Relaxed structures: PdS

In PdS, every Pd atom was replaced by Ni or Pt. Each began in the structure of PdS, and the atoms and the lattice relaxed within its symmetry.

PdS (P42/m), relaxed in PBEsol (GPAW):
{"group": "P4_2/m", "cell": {"a": 6.412, "c": 6.587}, "sites": [["Pd", "2c", 0, 0.5, 0], ["Pd", "2e", 0, 0, 0.25], ["Pd", "4j", 0.2583, 0.471, 0.5], ["S", "8k", 0.1945, 0.6932, 0.2281]]}

PdS (P42/m), relaxed in RPBE (SIESTA):
{"group": "P4_2/m", "cell": {"a": 6.581, "c": 6.748}, "sites": [["Pd", "2c", 0, 0.5, 0], ["Pd", "2e", 0, 0, 0.25], ["Pd", "4j", 0.2569, 0.468, 0.5], ["S", "8k", 0.193, 0.6922, 0.2286]]}

NiS (P42/m), relaxed in PBE (Quantum ESPRESSO):
{"group": "P4_2/m", "cell": {"a": 6.111, "c": 6.288}, "sites": [["Ni", "2c", 0, 0.5, 0], ["Ni", "2e", 0, 0, 0.25], ["Ni", "4j", 0.2597, 0.4692, 0.5], ["S", "8k", 0.192, 0.6901, 0.2272]]}

NiS (P42/m), relaxed in r2SCAN (VASP):
{"group": "P4_2/m", "cell": {"a": 6.078, "c": 6.244}, "sites": [["Ni", "2c", 0, 0.5, 0], ["Ni", "2e", 0, 0, 0.25], ["Ni", "4j", 0.2593, 0.4674, 0.5], ["S", "8k", 0.1913, 0.6896, 0.2279]]}

NiS (P42/m), relaxed in RPBE (SIESTA):
{"group": "P4_2/m", "cell": {"a": 6.146, "c": 6.367}, "sites": [["Ni", "2c", 0, 0.5, 0], ["Ni", "2e", 0, 0, 0.25], ["Ni", "4j", 0.2609, 0.4681, 0.5], ["S", "8k", 0.1918, 0.6894, 0.2286]]}

PtS (P42/m), relaxed in PBE (Quantum ESPRESSO):
{"group": "P4_2/m", "cell": {"a": 6.481, "c": 6.647}, "sites": [["Pt", "2c", 0, 0.5, 0], ["Pt", "2e", 0, 0, 0.25], ["Pt", "4j", 0.2557, 0.4718, 0.5], ["S", "8k", 0.194, 0.6931, 0.2263]]}

PtS (P42/m), relaxed in RPBE (SIESTA):
{"group": "P4_2/m", "cell": {"a": 6.53, "c": 6.712}, "sites": [["Pt", "2c", 0, 0.5, 0], ["Pt", "2e", 0, 0, 0.25], ["Pt", "4j", 0.2555, 0.4703, 0.5], ["S", "8k", 0.1935, 0.6927, 0.2273]]}

PtS (P42/m), held on the lattice of PdS, relaxed in PBE (Quantum ESPRESSO):
{"group": "P4_2/m", "cell": {"a": 6.517, "c": 6.676}, "sites": [["Pt", "2c", 0, 0.5, 0], ["Pt", "2e", 0, 0, 0.25], ["Pt", "4j", 0.2556, 0.4711, 0.5], ["S", "8k", 0.1934, 0.6927, 0.226]]}

PtS (P42/m), held on the lattice of PdS, relaxed in r2SCAN (VASP):
{"group": "P4_2/m", "cell": {"a": 6.472, "c": 6.637}, "sites": [["Pt", "2c", 0, 0.5, 0], ["Pt", "2e", 0, 0, 0.25], ["Pt", "4j", 0.2556, 0.4707, 0.5], ["S", "8k", 0.1934, 0.6926, 0.2266]]}

PtS (P42/m), held on the lattice of PdS, relaxed in RPBE (SIESTA):
{"group": "P4_2/m", "cell": {"a": 6.581, "c": 6.75}, "sites": [["Pt", "2c", 0, 0.5, 0], ["Pt", "2e", 0, 0, 0.25], ["Pt", "4j", 0.2553, 0.4693, 0.5], ["S", "8k", 0.1927, 0.6921, 0.2269]]}
